CaRuC (P4/nmm)

This crystal was modelled from CaFeC (P4/nmm) by replacing Fe by Ru.

Method
VASP relaxed the cell in r2SCAN, with PBE PAW potentials (C, Ca_sv, Ru_pv), a 520 eV cutoff, Gaussian smearing of 0.1 eV. That geometry also served for the hybrid HSE06 (VASP). A copy was also relaxed with PBEsol (GPAW) and the machine-learned potential PET-OMat-S.

Computing times, on virtual CPUs of a shared Intel Xeon server
Method | k-points | One run
r2SCAN (VASP) | 12×12×5 | not given
r2SCAN (GPAW) | 12×12×5 | 3.3 min on 8 CPUs
PBEsol (GPAW) | 12×12×5 | 3.9 min on 2 CPUs
MS-B86bl (VASP) | 12×12×5 | not given
TPSS (VASP) | 12×12×5 | not given
HSE06 (VASP) | 10×10×4 | not given
HSEsol (VASP) | 10×10×4 | not given
PET-OMat-S | n/a | under 1 s on 1 CPU
PBEsol+DMFT (w2dynamics) | 10×10×4 | not given
One run is the wall time to compute the 6-atom cell from scratch, at fixed geometry with those k-points, plus any analysis of its bands, orbitals and charges, which differs between methods. HSE06 (VASP) takes its exact exchange from every second k-point along each axis. HSEsol (VASP) takes its exact exchange from every second k-point along each axis. DMFT's k-points and times are for primitive cells, which can have fewer atoms, and one run covers its bands and all the iterations of its loop.

The formation energy's elemental references include diamond-cubic C. HSE06 tends to make a metal's bands too wide and its moments too large, so a GGA is often nearer to measurement. The density of states is a broadened average over interpolated bands, and can be 20% or more from the value at the Fermi level itself.

Structure
The crystal is tetragonal (P4/nmm). Its primitive cell in extended XYZ format, in Å:
6
Lattice="3.7589 0 0 0 3.7589 0 0 0 8.1038" pbc="T T T"
C 1.879 0 7.24
C 0 1.879 0.864
Ca 1.879 0 2.405
Ca 0 1.879 5.699
Ru 0 0 0
Ru 1.879 1.879 0

Properties
Property | r2SCAN | HSE06 | PBEsol | PET-OMat-S
Formation energy (eV/atom) | 0.006 | n/a | 0.064 | 0.055
Volume per atom (Å³) | 19.08 | n/a | 18.50 | 19.10
Bulk modulus (GPa) | n/a | n/a | n/a | 55
Density of states at E_F (states/eV per atom) | 0.42 | 0.28 | 0.46 | n/a

It has no band gap in r2SCAN, and the states at the Fermi level are mainly Ru d. It has none in HSE06 or HSEsol either. Dynamical mean-field theory (PBEsol+DMFT in w2dynamics; U = 4.7 eV and J = 0.62 eV on Ru d) describes the paramagnet at 600 K. Such results depend on U and J. The paramagnet is a Fermi liquid. It has a mass enhancement of 1.0 and no large unscreened d moment.

Stability
At 0 K, PET-OMat-S finds no imaginary vibration in a supercell of 24 atoms.